Relaxed structures: BaCu2PBr

In BaCu2PBr, every Br atom was replaced by Cl or I. Each began in the structure of BaCu2PBr, and the atoms and the lattice relaxed within its symmetry.

BaCu2PI (I4mm), held on the lattice of BaCu2PBr, relaxed in PBE (VASP):
{"group": "I4mm", "cell": {"a": 4.146, "c": 14.45}, "sites": [["Ba", "2a", 0, 0, 0.9659], ["Cu", "4b", 0, 0.5, 0.2828], ["I", "2a", 0, 0, 0.6204], ["P", "2a", 0, 0, 0.3481]]}
